Orthorhombic LiZrCu2Au2 from first principles

LiZrCu2Au2 was modelled from MgZrCu4 (F-43m) by replacing Mg by Li, then replacing 50% of the Cu by Au in an ordered pattern.

How was it computed?
Structure relaxed by r2SCAN in the program VASP. Also run on that structure: the hybrid HSE06 (VASP). Relaxed separately: the machine-learned potential MACE-MPA-0 and MS0 (VASP).

Computing times, on virtual CPUs of a shared Intel Xeon server
Method | k-points | One run
r2SCAN (VASP) | 10×10×10 | not given
r2SCAN (GPAW) | 10×10×10 | 3.3 min on 8 CPUs
rSCAN (VASP) | 10×10×10 | not given
MS0 (VASP) | 10×10×10 | not given
HSE06 (VASP) | 8×8×8 | not given
MACE-MPA-0 | n/a | under 1 s on 1 CPU
One run is the wall time to compute the 6-atom cell from scratch, at fixed geometry with those k-points, plus any analysis of its bands, orbitals and charges, which differs between methods. HSE06 (VASP) takes its exact exchange from every second k-point along each axis.

HSE06 tends to make a metal's bands too wide and its moments too large, so a GGA is often nearer to measurement. MS0 is the first meta-GGA “made simple”. The density of states is a broadened average over interpolated bands, and can be 20% or more from the value at the Fermi level itself.

Where are the atoms?
The crystal is orthorhombic (Imm2). Its primitive cell in extended XYZ format, in Å:
6
Lattice="0 3.5042 3.5042 3.5851 -0.1781 3.6823 3.5851 3.6823 -0.1781" pbc="T T T"
Li 0.055 3.504 3.504
Au 4.476 2.532 4.476
Au 4.476 4.476 2.532
Cu 2.674 2.627 2.627
Cu 2.674 4.381 4.381
Zr 5.364 5.256 5.256

What does the calculation predict?
Property | Method and value
Formation energy (eV/atom) | r2SCAN gives −0.256, MACE-MPA-0 gives −0.228, MS0 gives −0.365
Volume per atom (Å³) | r2SCAN gives 16.17, MACE-MPA-0 gives 16.55, MS0 gives 15.67
Bulk modulus (GPa) | MACE-MPA-0 gives 112
Density of states within 0.4 eV of E_F (states/eV per atom) | r2SCAN gives 0.54, HSE06 gives 0.43, MS0 gives 0.50

It has no band gap in r2SCAN. It has none in HSE06 either.

What is known of its stability?
At 0 K, MACE-MPA-0 finds no imaginary vibration in a supercell of 48 atoms.